Relaxed structures: In2Ga3As3Sb2

One point defect at a time was put into In2Ga3As3Sb2: Ga vacancy (next to 4 Sb); Ga-on-In antisite. The perfect cell has 30 atoms. Its lattice was held, and the atoms relaxed.

In2Ga3As3Sb2 (I-4m2), relaxed in r2SCAN (VASP):
{"group": "I-4m2", "cell": {"a": 4.269, "c": 30.142}, "sites": [["As", "2d", 0, 0.5, 0.75], ["As", "4f", 0, 0.5, 0.1471], ["Ga", "2b", 0, 0, 0.5], ["Ga", "4e", 0, 0, 0.1028], ["In", "4e", 0, 0, 0.3012], ["Sb", "4f", 0, 0.5, 0.5514]]}

In2Ga3As3Sb2 (I-4m2), relaxed in PBEsol (VASP):
{"group": "I-4m2", "cell": {"a": 4.259, "c": 30.021}, "sites": [["As", "2c", 0, 0.5, 0.25], ["As", "4f", 0, 0.5, 0.6471], ["Ga", "2a", 0, 0, 0], ["Ga", "4e", 0, 0, 0.3971], ["In", "4e", 0, 0, 0.1988], ["Sb", "4f", 0, 0.5, 0.0514]]}

A neutral Ga vacancy (next to 4 Sb) in In2Ga3As3Sb2 (I-4m2), 30-atom cell, relaxed in r2SCAN (VASP):
{"group": "F222", "cell": {"a": 6.037, "b": 18.112, "c": 30.142}, "sites": [["As", "4a", 0, 0, 0], ["As", "8f", 0, 0.1664, 0.5], ["As", "8g", 0, 0, 0.3952], ["As", "16k", 0.0025, 0.1666, 0.8957], ["Ga", "8h", 0.25, 0.25, 0.6501], ["Ga", "8i", 0.25, 0.0898, 0.75], ["Ga", "16k", 0.2451, 0.0864, 0.3509], ["In", "8h", 0.25, 0.25, 0.052], ["In", "16k", 0.2497, 0.0829, 0.5519], ["Sb", "8g", 0, 0, 0.1994], ["Sb", "16k", 0.0284, 0.178, 0.2958]]}

A neutral Ga vacancy (next to 4 Sb) in In2Ga3As3Sb2 (I-4m2), 30-atom cell, relaxed in PBEsol (VASP):
{"group": "F222", "cell": {"a": 6.024, "b": 18.071, "c": 30.021}, "sites": [["As", "4c", 0.25, 0.25, 0.25], ["As", "8h", 0.25, 0.25, 0.6443], ["As", "8i", 0.25, 0.0837, 0.75], ["As", "16k", 0.2463, 0.0831, 0.1446], ["Ga", "8f", 0, 0.16, 0], ["Ga", "8g", 0, 0, 0.0978], ["Ga", "16k", 0.0071, 0.1628, 0.5999], ["In", "8g", 0, 0, 0.3025], ["In", "16k", 0.0001, 0.1672, 0.8023], ["Sb", "8h", 0.25, 0.25, 0.0503], ["Sb", "16k", 0.2128, 0.07, 0.5428]]}

A neutral Ga-on-In antisite in In2Ga3As3Sb2 (I-4m2), 30-atom cell, relaxed in r2SCAN (VASP):
30
Lattice="4.269 4.269 0 4.269 -8.538 0 -2.1345 -2.1345 -15.0712" pbc="T T T"
Ga 4.264 -8.528 -15.055
Ga 0 -4.269 -15.055
Ga 4.274 -4.279 -15.055
Sb 4.269 -6.403 -13.477
Sb 0.014 -2.124 -13.5
Sb 4.255 -2.145 -13.5
Ga 2.112 -6.391 -11.935
Ga 2.134 -2.134 -11.908
Ga 2.157 2.122 -11.935
As 2.134 -8.538 -10.62
As 2.031 -4.27 -10.55
As 2.238 0.001 -10.55
In 4.245 -4.244 -9.076
In 0.024 -0.025 -9.076
Ga 4.269 0 -9.087
As -0.001 -2.249 -7.63
As 4.27 -2.02 -7.63
As 4.269 -6.403 -7.545
In 2.134 -2.134 -6.061
In 2.115 -6.382 -6.029
In 2.154 2.113 -6.029
As 2.141 -4.254 -4.458
As 6.403 -4.269 -4.477
As 2.128 -0.015 -4.458
Ga 4.263 -8.534 -3.116
Ga 4.275 -4.273 -3.116
Ga 4.269 0 -3.109
Sb 4.269 -6.403 -1.549
Sb 4.275 -2.142 -1.546
Sb 4.263 2.142 -1.546

A neutral Ga-on-In antisite in In2Ga3As3Sb2 (I-4m2), 30-atom cell, relaxed in PBEsol (VASP):
30
Lattice="4.2594 4.2594 0 4.2594 -8.5188 0 -2.1297 -2.1297 -15.0107" pbc="T T T"
Ga 4.253 -8.509 -14.994
Ga 0 -4.259 -14.998
Ga 4.266 -4.27 -14.994
Sb 4.259 -6.389 -13.422
Sb 0.015 -2.12 -13.446
Sb 4.245 -2.139 -13.446
Ga 2.107 -6.374 -11.885
Ga 2.13 -2.13 -11.859
Ga 2.152 2.114 -11.885
As 2.13 -8.519 -10.579
As 2.029 -4.26 -10.506
As 2.23 0 -10.506
Ga 4.259 0 -9.052
In 4.238 -4.236 -9.038
In 0.022 -0.023 -9.038
As -0.001 -2.242 -7.598
As 4.261 -2.017 -7.598
As 4.259 -6.389 -7.512
In 2.108 -6.366 -6.003
In 2.13 -2.13 -6.038
In 2.151 2.106 -6.003
As 6.389 -4.259 -4.461
As 2.135 -4.242 -4.439
As 2.124 -0.017 -4.439
Ga 4.252 -8.514 -3.107
Ga 4.266 -4.264 -3.107
Ga 4.259 0 -3.097
Sb 4.259 -6.389 -1.544
Sb 4.267 -2.138 -1.54
Sb 4.252 2.138 -1.54
